Ag3In4 (C2/m)

Ag3In4 was built from Au3In4 (C2/m) by replacing Au by Ag.

Method
We optimised the atoms and lattice with plane-wave PBEsol in VASP, keeping the symmetry. For comparison we relaxed it with the machine-learned potential SevenNet-0, r2SCAN (VASP) and TM (VASP).

Computing times, on virtual CPUs of a shared Intel Xeon server
Method | k-points | One run
PBEsol (VASP) | 10×10×4 | 3.8 min on 2 CPUs
r2SCAN (VASP) | 10×10×4 | 2.4 min on 6 CPUs
TM (VASP) | 10×10×4 | 3 min on 6 CPUs
SevenNet-0 | n/a | under 1 s on 1 CPU
One run is the wall time to compute the 7-atom cell from scratch, at fixed geometry with those k-points, plus any analysis of its bands, orbitals and charges, which differs between methods.

A machine-learned potential finds that this structure, once disturbed, distorts and gains at least 13 meV per atom. The relaxed crystal lies within 0.1 Å of the higher symmetry R-3m. In a test of crystals so near a higher symmetry, about one in twenty had stopped over 1 meV per atom short of its minimum. TM is Tao and Mo's meta-GGA, which comes from an expansion of the density matrix. The density of states is a broadened average over interpolated bands, and can be 20% or more from the value at the Fermi level itself.

Structure
data_Ag3In4
_symmetry_space_group_name_H-M 'C2/m'
_symmetry_Int_Tables_number 12
_cell_length_a 7.575
_cell_length_b 4.449
_cell_length_c 9.764
_cell_angle_alpha 90
_cell_angle_beta 105.11
_cell_angle_gamma 90
loop_
_atom_site_label
_atom_site_fract_x
_atom_site_fract_y
_atom_site_fract_z
In1 0.1993 0 0.5938
In2 0.3848 0 0.1448
Ag1 0 0 0
Ag2 0.0975 0 0.2886

Stability
At 0 K, SevenNet-0 finds no imaginary vibration in a supercell of 28 atoms.

Properties
Formation energy (eV/atom): PBEsol gives 0.004, SevenNet-0 gives −0.024, r2SCAN gives −0.013, TM gives 0.063
Volume per atom (Å³): PBEsol gives 22.69, SevenNet-0 gives 24.45, r2SCAN gives 23.40, TM gives 22.62
Bulk modulus (GPa): SevenNet-0 gives 49
Density of states at E_F (states/eV per atom): PBEsol gives 0.41, r2SCAN gives 0.41, TM gives 0.40

It has no band gap in PBEsol.